Relaxed structures: InGaAlP3

One point defect at a time was put into InGaAlP3: Al vacancy; P vacancy (next to 1 Al, 1 Ga and 2 In). The perfect cell has 36 atoms. Its lattice was held, and the atoms relaxed.

A neutral Al vacancy in InGaAlP3 (Cm), 36-atom cell, spin-polarized, relaxed in PBE (VASP):
35
Lattice="-4.2112 -5.9845 -5.1154 -4.2112 5.9845 -5.1154 4.8246 0 -10.2405" pbc="T T T"
P -2.416 0 -18.694
In -2.979 -1.932 -17.119
In -2.979 1.932 -17.119
Al 0.588 -1.999 -15.366
Al 0.588 1.999 -15.366
P -1.74 -1.983 -14.832
P -1.74 1.983 -14.832
Ga -2.346 -4.001 -13.649
Ga -2.381 0 -13.631
Ga -2.346 4.001 -13.649
P 1.883 -1.986 -13.363
P -4.754 0 -13.353
P 1.883 1.986 -13.363
In 1.251 0 -11.888
P -1.307 -3.989 -11.49
P -1.318 0 -11.482
P -1.307 3.989 -11.49
Al -1.816 -1.999 -10.248
Al -1.816 1.999 -10.248
P -4.135 -1.991 -9.688
P 2.559 0 -9.696
P -4.135 1.991 -9.688
Ga -4.774 -3.995 -8.462
Ga -4.854 0 -8.522
Ga -4.774 3.995 -8.462
P -0.523 -1.99 -8.247
P -0.523 1.99 -8.247
In -1.247 -3.993 -6.787
In -1.208 0 -6.805
In -1.247 3.993 -6.787
P -3.75 0 -6.378
P -3.751 -3.995 -6.31
P -3.751 3.995 -6.31
Al 2.387 0 -5.137
P 0.07 0 -4.564

A neutral P vacancy (next to 1 Al, 1 Ga and 2 In) in InGaAlP3 (Cm), 36-atom cell, spin-polarized, relaxed in PBE (VASP):
35
Lattice="-4.2112 -5.9845 -5.1154 -4.2112 5.9845 -5.1154 4.8246 0 -10.2405" pbc="T T T"
In -2.953 -1.566 -17.151
In -2.953 1.566 -17.151
Al 0.6 -1.987 -15.305
Al 0.6 1.987 -15.305
P -1.732 -1.967 -14.851
P -1.732 1.967 -14.851
Ga -2.378 -3.947 -13.633
Ga -2.34 0 -13.621
Ga -2.378 3.947 -13.633
P -4.727 0 -13.386
P 1.864 -2.148 -13.294
P 1.864 2.148 -13.294
In 1.214 0 -11.965
In -5.367 -1.979 -11.924
In -5.367 1.979 -11.924
P -1.303 -4.004 -11.498
P -1.315 0 -11.464
P -1.303 4.004 -11.498
Al -1.8 -2.012 -10.25
Al -1.8 2.012 -10.25
P -4.127 -1.981 -9.673
P 2.468 0 -9.674
P -4.127 1.981 -9.673
Ga -4.814 -3.969 -8.521
Ga -4.919 0 -8.455
Ga -4.814 3.969 -8.521
P -0.532 -1.996 -8.243
P -0.532 1.996 -8.243
In -1.206 0 -6.811
P -3.705 -3.963 -6.352
P -3.705 3.963 -6.352
P -3.732 0 -6.316
Al 2.358 0 -5.144
P 0.042 0 -4.551
Al -0.173 0 -0.251
